Relaxed structures: Ba4AsI5

In Ba4AsI5, every As atom was replaced by P, Sb or Bi. Each began in the structure of Ba4AsI5, and the atoms and the lattice relaxed within its symmetry.

Ba4AsI5 (Immm), unstable to distortion according to a learned potential, relaxed in r2SCAN (VASP):
{"group": "Immm", "cell": {"a": 5.055, "b": 9.316, "c": 20.106}, "sites": [["As", "2c", 0, 0, 0.5], ["Ba", "4g", 0, 0.2678, 0], ["Ba", "4i", 0, 0, 0.3312], ["I", "2b", 0, 0.5, 0.5], ["I", "8l", 0, 0.2394, 0.1703]]}

Ba4PI5 (Immm), unstable to distortion according to a learned potential, relaxed in PBEsol (VASP):
{"group": "Immm", "cell": {"a": 4.929, "b": 9.092, "c": 19.642}, "sites": [["Ba", "4g", 0, 0.2703, 0], ["Ba", "4i", 0, 0, 0.3324], ["I", "2b", 0, 0.5, 0.5], ["I", "8l", 0, 0.2352, 0.171], ["P", "2c", 0, 0, 0.5]]}

Ba4SbI5 (Immm), relaxed in PBEsol (VASP):
{"group": "Immm", "cell": {"a": 5.132, "b": 9.224, "c": 19.675}, "sites": [["Ba", "4g", 0, 0.2569, 0], ["Ba", "4i", 0, 0, 0.3217], ["I", "2b", 0, 0.5, 0.5], ["I", "8l", 0, 0.2448, 0.1725], ["Sb", "2c", 0, 0, 0.5]]}

Ba4BiI5 (Immm), relaxed in PBEsol (VASP):
{"group": "Immm", "cell": {"a": 5.166, "b": 9.256, "c": 19.686}, "sites": [["Ba", "4g", 0, 0.2543, 0], ["Ba", "4i", 0, 0, 0.3197], ["Bi", "2c", 0, 0, 0.5], ["I", "2b", 0, 0.5, 0.5], ["I", "8l", 0, 0.2467, 0.1727]]}

Ba4SbI5 (Immm), held on the lattice of Ba4AsI5, relaxed in r2SCAN (VASP):
{"group": "Immm", "cell": {"a": 5.054, "b": 9.318, "c": 20.109}, "sites": [["Ba", "4g", 0, 0.2567, 0], ["Ba", "4i", 0, 0, 0.3227], ["I", "2b", 0, 0.5, 0.5], ["I", "8l", 0, 0.2375, 0.1709], ["Sb", "2c", 0, 0, 0.5]]}

Ba4SbI5 (Immm), held on the lattice of Ba4AsI5, relaxed in PBEsol (VASP):
{"group": "Immm", "cell": {"a": 4.986, "b": 9.121, "c": 19.646}, "sites": [["Ba", "4g", 0, 0.2552, 0], ["Ba", "4i", 0, 0, 0.3214], ["I", "2b", 0, 0.5, 0.5], ["I", "8l", 0, 0.2366, 0.1718], ["Sb", "2c", 0, 0, 0.5]]}
